Relaxed structures: AgGaSe2

In AgGaSe2, one Ga atom in 8 was replaced by Cu or Au. All runs used one cell of 32 atoms, in which the atoms and the lattice relaxed.

Cu substituting for Ga in AgGaSe2 (I-42d), 1 in 8, spin-polarized, relaxed in r2SCAN:
{"group": "I-4", "cell": {"a": 8.427, "c": 22.196}, "sites": [["Ag", "4e", 0, 0, 0.2555], ["Ag", "4f", 0, 0.5, 0.5025], ["Ag", "8g", 0.2452, 0.2468, 0.6256], ["Cu", "2d", 0, 0.5, 0.75], ["Ga", "2a", 0, 0, 0], ["Ga", "2b", 0, 0, 0.5], ["Ga", "2c", 0, 0.5, 0.25], ["Ga", "8g", 0.2465, 0.7517, 0.6263], ["Se", "8g", 0.0145, 0.7365, 0.188], ["Se", "8g", 0.0152, 0.7306, 0.6883], ["Se", "8g", 0.0153, 0.2331, 0.9363], ["Se", "8g", 0.0157, 0.2369, 0.4384]]}

Cu substituting for Ga in AgGaSe2 (I-42d), 1 in 8, spin-polarized, relaxed in PBEsol (doubtful):
{"group": "I-4", "cell": {"a": 8.273, "c": 22.458}, "sites": [["Ag", "4e", 0, 0, 0.2551], ["Ag", "4f", 0, 0.5, 0.5022], ["Ag", "8g", 0.2457, 0.7524, 0.3744], ["Cu", "2d", 0, 0.5, 0.75], ["Ga", "2a", 0, 0, 0], ["Ga", "2b", 0, 0, 0.5], ["Ga", "2c", 0, 0.5, 0.25], ["Ga", "8g", 0.2445, 0.7508, 0.6264], ["Se", "8g", 0.0098, 0.7312, 0.6886], ["Se", "8g", 0.0108, 0.2367, 0.9362], ["Se", "8g", 0.0125, 0.7406, 0.1883], ["Se", "8g", 0.0133, 0.2403, 0.4383]]}

Cu substituting for Ga in AgGaSe2 (I-42d), 1 in 8, spin-polarized, relaxed in HISS (doubtful):
{"group": "I-4", "cell": {"a": 8.393, "c": 22.254}, "sites": [["Ag", "4e", 0, 0, 0.2549], ["Ag", "4f", 0, 0.5, 0.5025], ["Ag", "8g", 0.2479, 0.2483, 0.6252], ["Cu", "2d", 0, 0.5, 0.75], ["Ga", "2a", 0, 0, 0], ["Ga", "2b", 0, 0, 0.5], ["Ga", "2c", 0, 0.5, 0.25], ["Ga", "8g", 0.2464, 0.7531, 0.6257], ["Se", "8g", 0.0158, 0.7308, 0.6869], ["Se", "8g", 0.016, 0.2356, 0.4388], ["Se", "8g", 0.0174, 0.7347, 0.188], ["Se", "8g", 0.0178, 0.2315, 0.9366]]}

Cu substituting for Ga in AgGaSe2 (I-42d), 1 in 8, spin-polarized, relaxed in HSE06 (doubtful):
{"group": "I-4", "cell": {"a": 8.426, "c": 22.424}, "sites": [["Ag", "4e", 0, 0, 0.2552], ["Ag", "4f", 0, 0.5, 0.5024], ["Ag", "8g", 0.2472, 0.2477, 0.6254], ["Cu", "2d", 0, 0.5, 0.75], ["Ga", "2a", 0, 0, 0], ["Ga", "2b", 0, 0, 0.5], ["Ga", "2c", 0, 0.5, 0.25], ["Ga", "8g", 0.246, 0.7527, 0.6259], ["Se", "8g", 0.0147, 0.7311, 0.6873], ["Se", "8g", 0.0152, 0.2367, 0.4387], ["Se", "8g", 0.0161, 0.7361, 0.188], ["Se", "8g", 0.0162, 0.2328, 0.9365]]}

Au substituting for Ga in AgGaSe2 (I-42d), 1 in 8, spin-polarized, relaxed in r2SCAN:
{"group": "I-4", "cell": {"a": 8.436, "c": 22.481}, "sites": [["Ag", "4e", 0, 0, 0.2546], ["Ag", "4f", 0, 0.5, 0.5058], ["Ag", "8g", 0.2459, 0.2536, 0.1234], ["Au", "2d", 0, 0.5, 0.75], ["Ga", "2a", 0, 0, 0], ["Ga", "2b", 0, 0, 0.5], ["Ga", "2c", 0, 0.5, 0.25], ["Ga", "8g", 0.2436, 0.2486, 0.3756], ["Se", "8g", 0.012, 0.7431, 0.6832], ["Se", "8g", 0.014, 0.2398, 0.4407], ["Se", "8g", 0.0173, 0.7359, 0.1882], ["Se", "8g", 0.0174, 0.2308, 0.9359]]}

Au substituting for Ga in AgGaSe2 (I-42d), 1 in 8, spin-polarized, relaxed in PBEsol:
{"group": "I-4", "cell": {"a": 8.306, "c": 22.628}, "sites": [["Ag", "4e", 0, 0, 0.2542], ["Ag", "4f", 0, 0.5, 0.5051], ["Ag", "8g", 0.2443, 0.255, 0.1236], ["Au", "2d", 0, 0.5, 0.75], ["Ga", "2a", 0, 0, 0], ["Ga", "2b", 0, 0, 0.5], ["Ga", "2c", 0, 0.5, 0.25], ["Ga", "8g", 0.2447, 0.247, 0.3754], ["Se", "8g", 0.0072, 0.744, 0.6837], ["Se", "8g", 0.0118, 0.243, 0.4405], ["Se", "8g", 0.0128, 0.2344, 0.9358], ["Se", "8g", 0.0148, 0.7398, 0.1884]]}
